Relaxed structures: Rh2Co3

In Rh2Co3 at 5 GPa, every Rh atom was replaced by Cu or Pd. Each began in the structure of Rh2Co3, and the atoms and the lattice relaxed at 5 GPa within its symmetry.

Cu2Co3 (Fmmm), at 5 GPa, spin-polarized, relaxed in PBEsol (VASP):
{"group": "Fmmm", "cell": {"a": 2.596, "b": 4.017, "c": 20.354}, "sites": [["Co", "4a", 0, 0, 0], ["Co", "8i", 0, 0, 0.4029], ["Cu", "8i", 0, 0, 0.199]]}
